Relaxed structures: BaLaAl2Ge2

Films of BaLaAl2Ge2 with (11-20) faces were cut to different thicknesses. Each has the bulk's composition, and bare surfaces. Indices refer to the conventional cell of the ordered crystal (P-3m1). The in-plane lattice was held at the bulk's, and all atoms relaxed.

The (11-20) surface of BaLaAl2Ge2 (P-3m1), 4.3 Å film, relaxed in r2SCAN:
12
Lattice="9.7589 0 0 0 7.4313 0 0 0 15.1387" pbc="T T F"
Al 2.483 0.998 6.343
Ba 0 3.716 6.295
Al 7.276 6.433 6.343
La 4.879 3.716 6.555
Ge 6.982 1.41 6.713
Ge 2.777 6.022 6.713
Ge 2.777 2.306 8.426
Ge 6.982 5.125 8.426
La 4.879 0 8.584
Ba 0 0 8.843
Al 7.276 2.718 8.796
Al 2.483 4.714 8.796

The (11-20) surface of BaLaAl2Ge2 (P-3m1), 4.3 Å film, relaxed in PBEsol:
12
Lattice="9.4595 0 0 0 7.4119 0 0 0 15.1387" pbc="T T F"
Al 2.426 1.028 6.338
Al 7.034 6.384 6.338
Ba 0 3.706 6.36
La 4.73 3.706 6.566
Ge 6.766 1.392 6.696
Ge 2.694 6.02 6.696
Ge 2.694 2.314 8.443
Ge 6.766 5.098 8.443
La 4.73 0 8.573
Ba 0 0 8.779
Al 7.034 2.678 8.801
Al 2.426 4.734 8.801

The (11-20) surface of BaLaAl2Ge2 (P-3m1), 6.4 Å film, relaxed in r2SCAN:
18
Lattice="9.7589 0 0 0 7.4313 0 0 0 17.2775" pbc="T T F"
Ba 0 3.716 6.15
Al 2.676 1.117 6.399
Ge 7.006 1.374 6.43
Ge 2.753 6.057 6.43
Al 7.082 6.315 6.399
La 4.879 3.716 6.473
Ba 0 0 8.639
La 4.879 0 8.639
Ge 2.792 2.423 8.639
Al 7.188 2.476 8.639
Al 2.571 4.955 8.639
Ge 6.967 5.008 8.639
Ge 7.006 1.374 10.848
La 4.879 3.716 10.804
Ge 2.753 6.057 10.848
Al 2.676 1.117 10.878
Al 7.082 6.315 10.878
Ba 0 3.716 11.128

The (11-20) surface of BaLaAl2Ge2 (P-3m1), 6.4 Å film, relaxed in PBEsol:
18
Lattice="9.4595 0 0 0 7.4119 0 0 0 17.2775" pbc="T T F"
Ba 0 3.706 6.236
Al 2.633 1.129 6.397
Ge 6.759 1.369 6.416
Ge 2.701 6.043 6.416
Al 6.826 6.283 6.397
La 4.73 3.706 6.513
Ba 0 0 8.639
La 4.73 0 8.639
Ge 2.71 2.429 8.639
Al 6.967 2.451 8.639
Al 2.493 4.961 8.639
Ge 6.749 4.983 8.639
La 4.73 3.706 10.765
Al 2.633 1.129 10.88
Ge 6.759 1.369 10.861
Ge 2.701 6.043 10.861
Al 6.826 6.283 10.88
Ba 0 3.706 11.042

The (11-20) surface of BaLaAl2Ge2 (P-3m1), 8.6 Å film, relaxed in r2SCAN:
24
Lattice="9.7589 0 0 0 7.4313 0 0 0 19.4162" pbc="T T F"
Ba 0 3.716 6.104
Al 2.776 1.17 6.246
Al 6.983 6.261 6.246
Ge 7.017 1.347 6.447
La 4.879 3.716 6.438
Ge 2.742 6.084 6.447
Ba 0 0 8.442
La 4.879 0 8.645
Ge 2.678 2.41 8.554
Al 7.145 2.488 8.626
Al 2.614 4.943 8.626
Ge 7.081 5.021 8.554
Al 2.614 1.227 10.791
La 4.879 3.716 10.771
Al 7.145 6.204 10.791
Ge 7.081 1.305 10.862
Ge 2.678 6.126 10.862
Ba 0 3.716 10.974
La 4.879 0 12.979
Ge 2.742 2.369 12.969
Ge 7.017 5.063 12.969
Al 6.983 2.546 13.171
Al 2.776 4.886 13.171
Ba 0 0 13.312

The (11-20) surface of BaLaAl2Ge2 (P-3m1), 8.6 Å film, relaxed in PBEsol:
24
Lattice="9.4595 0 0 0 7.4119 0 0 0 19.4162" pbc="T T F"
Ba 0 3.706 6.208
Al 2.788 1.164 6.255
Al 6.671 6.247 6.255
Ge 6.741 1.345 6.445
Ge 2.718 6.067 6.445
La 4.73 3.706 6.481
Ba 0 0 8.446
Ge 2.587 2.413 8.552
Al 6.943 2.474 8.633
Al 2.516 4.938 8.633
Ge 6.872 4.999 8.552
La 4.73 0 8.697
La 4.73 3.706 10.719
Al 2.516 1.232 10.783
Al 6.943 6.18 10.783
Ge 6.872 1.293 10.864
Ge 2.587 6.119 10.864
Ba 0 3.706 10.97
La 4.73 0 12.935
Ge 2.718 2.361 12.971
Ge 6.741 5.051 12.971
Ba 0 0 13.208
Al 6.671 2.542 13.162
Al 2.788 4.87 13.162
